Relaxed structures: CrVO3

Biaxial strain was applied to CrVO3 in the (0001) plane. Positive strain is tensile. The atoms and the rest of the lattice relaxed, so that the only stress is the imposed one.

CrVO3 (R32), spin-polarized, relaxed in PBE (VASP):
{"group": "R32", "cell": {"a": 4.923, "c": 14.102}, "sites": [["Cr", "6c", 0, 0, 0.4054], ["O", "9d", 0, 0.6855, 0], ["O", "9e", 0, 0.3149, 0.5], ["V", "6c", 0, 0, 0.0952]]}

CrVO3 (R32), -2% biaxial strain in the (0001) plane, spin-polarized, relaxed in PBE (VASP):
{"group": "R32", "cell": {"a": 4.825, "c": 14.379}, "sites": [["Cr", "6c", 0, 0, 0.4069], ["O", "9d", 0, 0.6819, 0], ["O", "9e", 0, 0.3178, 0.5], ["V", "6c", 0, 0, 0.0935]]}

CrVO3 (R32), -1% biaxial strain in the (0001) plane, spin-polarized, relaxed in PBE (VASP):
{"group": "R32", "cell": {"a": 4.874, "c": 14.244}, "sites": [["Cr", "6c", 0, 0, 0.4062], ["O", "9d", 0, 0.6838, 0], ["O", "9e", 0, 0.3164, 0.5], ["V", "6c", 0, 0, 0.0943]]}

CrVO3 (R32), +1% biaxial strain in the (0001) plane, spin-polarized, relaxed in PBE (VASP):
{"group": "R32", "cell": {"a": 4.972, "c": 13.957}, "sites": [["Cr", "6c", 0, 0, 0.4047], ["O", "9d", 0, 0.6874, 0], ["O", "9e", 0, 0.3138, 0.5], ["V", "6c", 0, 0, 0.096]]}

CrVO3 (R32), +2% biaxial strain in the (0001) plane, spin-polarized, relaxed in PBE (VASP):
{"group": "R32", "cell": {"a": 5.022, "c": 13.799}, "sites": [["Cr", "6c", 0, 0, 0.404], ["O", "9d", 0, 0.6885, 0], ["O", "9e", 0, 0.3127, 0.5], ["V", "6c", 0, 0, 0.0965]]}

CrVO3 (R32), +2% biaxial strain in the (0001) plane, other dimensions held, spin-polarized, relaxed in PBE (VASP):
{"group": "R32", "cell": {"a": 5.022, "c": 14.102}, "sites": [["Cr", "6c", 0, 0, 0.4043], ["O", "9d", 0, 0.6904, 0], ["O", "9e", 0, 0.3119, 0.5], ["V", "6c", 0, 0, 0.0967]]}
